Y4PtAl3 (Pmm2)

The starting structure is a calculated one from the Alexandria database (agm006103027).

Method
We optimised the atoms and lattice with plane-wave r2SCAN in VASP, keeping the symmetry. We then ran the hybrid HSE06 (VASP) on the result. For comparison we relaxed it with PBEsol (VASP) and the machine-learned potential MACE-MPA-0.

Computing times, on virtual CPUs of a shared Intel Xeon server
Method | k-points | One run
r2SCAN (VASP) | 9×8×3 | not given
r2SCAN (GPAW) | 9×8×3 | 3.2 min on 8 CPUs
PBEsol (VASP) | 9×8×3 | not given
TPSS (VASP) | 9×8×3 | not given
TM (VASP) | 9×8×3 | not given
HSE06 (VASP) | 10×8×4 | not given
MACE-MPA-0 | n/a | under 1 s on 1 CPU
One run is the wall time to compute the 8-atom cell from scratch, at fixed geometry with those k-points, plus any analysis of its bands, orbitals and charges, which differs between methods. HSE06 (VASP) takes its exact exchange from every second k-point along each axis.

HSE06 tends to make a metal's bands too wide and its moments too large, so a GGA is often nearer to measurement. The density of states is a broadened average over interpolated bands, and can be 20% or more from the value at the Fermi level itself. The k-mesh alone can make changes of about 3% in the density of states, so its trend here is hardly resolved.

Structure
data_Y4PtAl3
_symmetry_space_group_name_H-M 'Pmm2'
_symmetry_Int_Tables_number 25
_cell_length_a 3.889
_cell_length_b 4.399
_cell_length_c 11.295
_cell_angle_alpha 90
_cell_angle_beta 90
_cell_angle_gamma 90
loop_
_atom_site_label
_atom_site_fract_x
_atom_site_fract_y
_atom_site_fract_z
Al1 0 0.5 0.592
Al2 0.5 0 0.228
Al3 0.5 0.5 0.091
Y1 0 0 0.0003
Y2 0 0.5 0.3141
Y3 0.5 0 0.5291
Y4 0.5 0.5 0.8024
Pt1 0 0 0.7318

Stability
At 0 K, MACE-MPA-0 finds no imaginary vibration in a supercell of 32 atoms.

Properties
Method | Formation energy (eV/atom) | Volume per atom (Å³) | Bulk modulus (GPa) | Density of states at E_F (states/eV per atom)
r2SCAN | −0.705 | 24.15 | n/a | 0.72
HSE06 | n/a | n/a | n/a | 0.48
PBEsol | −0.624 | 23.34 | n/a | 0.83
MACE-MPA-0 | −0.639 | 24.21 | 58 | n/a

It has no band gap in r2SCAN. It has none in HSE06 either. MN12-L in the program VASP has no result, as it failed a test of convergence.